Crystal record: SnPb3S8 (P422)

This crystal was built from PbS2 (I4/mcm) by replacing 25% of the Pb by Sn in an ordered pattern.

Our DFT code relaxed the cell in r2SCAN, with our DFT code's soft PAW datasets, plane waves to 500 eV, Gaussian smearing of 0.1 eV. A copy was also relaxed with PBEsol (our DFT code).

Computing times, on virtual CPUs of a shared Intel Xeon server
Method | k-points | One run
r2SCAN (our DFT code) | 6×6×5 | 4 min on 1 CPU
r2SCAN (VASP) | 6×6×5 | not given
PBEsol (our DFT code) | 6×6×5 | 2.4 min on 1 CPU
HSE06 (our DFT code) | 6×6×5 | 2.6 min on 8 CPUs
One run is the wall time to compute the 12-atom cell from scratch, at fixed geometry with those k-points, plus any analysis of its bands, orbitals and charges, which differs between methods.

The formation energy's elemental references include the S8 molecule. The density of states is a broadened average over interpolated bands, and can be 20% or more from the value at the Fermi level itself. A review of the runs doubts the band gap from r2SCAN (our DFT code), as a threshold in the analysis may have set a very small gap to zero, or decided whether a gap counts as direct.

The crystal is tetragonal (P422). Its primitive cell in extended XYZ format, in Å:
12
Lattice="-6.1324 0 0 0 0 6.1324 0 7.5072 0" pbc="T T T"
S -2.314 7.485 5.415
S -5.415 3.776 2.314
S -0.717 3.776 3.818
S -3.818 7.485 0.717
S -3.818 3.776 5.415
S -0.717 7.485 2.314
S -5.415 7.485 3.818
S -2.314 3.776 0.717
Sn 0 5.63 0
Pb -3.066 1.877 3.066
Pb 0 1.877 0
Pb -3.066 5.63 3.066

Property | r2SCAN | PBEsol
Formation energy (eV/atom) | −0.373 | −0.330
Volume per atom (Å³) | 23.53 | 22.62
Bulk modulus (GPa) | n/a | 60
Density of states within 0.4 eV of E_F (states/eV per atom) | 0.02 | 0.05
Shear modulus (GPa) | n/a | 24
Debye temperature from elasticity (K) | n/a | 236

It has no band gap in r2SCAN, and the states at the Fermi level are mainly S p and Pb p.

At 0 K, PBEsol finds it unstable, with imaginary vibration at the zone centre (down to 52i cm⁻¹).